Relaxed structures: Cd5S4Se

In Cd5S4Se, every Cd atom was replaced by Mg, Mn, Zn or Hg. Each began in the structure of Cd5S4Se, and the atoms and the lattice relaxed within its symmetry.

Mg5S4Se (Cm), relaxed in PBEsol (VASP):
{"group": "Cm", "cell": {"a": 13.381, "b": 4.035, "c": 9.884, "beta": 119.58}, "sites": [["Mg", "2a", 0.1022, 0.5, 0.3983], ["Mg", "2a", 0.1972, 0, 0.7888], ["Mg", "2a", 0.3072, 0.5, 0.2123], ["Mg", "2a", 0.4018, 0, 0.6029], ["Mg", "2a", 0.4917, 0.5, 0.9979], ["S", "2a", 0.003, 0, 0.2529], ["S", "2a", 0.0981, 0.5, 0.6435], ["S", "2a", 0.303, 0.5, 0.4568], ["S", "2a", 0.3973, 0, 0.8478], ["Se", "2a", 0.1986, 0, 0.0487]]}

Hg5S4Se (Cm), relaxed in PBEsol (VASP):
{"group": "Cm", "cell": {"a": 13.929, "b": 4.198, "c": 10.286, "beta": 119.54}, "sites": [["Hg", "2a", 0.1024, 0.5, 0.3973], ["Hg", "2a", 0.1967, 0, 0.7899], ["Hg", "2a", 0.3065, 0.5, 0.2117], ["Hg", "2a", 0.4026, 0, 0.6037], ["Hg", "2a", 0.4922, 0.5, 0.9979], ["S", "2a", 0.0024, 0, 0.2524], ["S", "2a", 0.0983, 0.5, 0.6438], ["S", "2a", 0.303, 0.5, 0.4565], ["S", "2a", 0.3973, 0, 0.8481], ["Se", "2a", 0.1986, 0, 0.0487]]}

Mn5S4Se (Cm), held on the lattice of Cd5S4Se, spin-polarized, relaxed in PBEsol (VASP):
{"group": "Cm", "cell": {"a": 13.809, "b": 4.164, "c": 10.197, "beta": 119.55}, "sites": [["Mn", "2a", 0.1016, 0.5, 0.3992], ["Mn", "2a", 0.198, 0, 0.7886], ["Mn", "2a", 0.3077, 0.5, 0.2129], ["Mn", "2a", 0.4012, 0, 0.6017], ["Mn", "2a", 0.4917, 0.5, 0.9979], ["S", "2a", 0.0026, 0, 0.2527], ["S", "2a", 0.0984, 0.5, 0.6444], ["S", "2a", 0.3024, 0.5, 0.4559], ["S", "2a", 0.3973, 0, 0.8474], ["Se", "2a", 0.1992, 0, 0.0494]]}
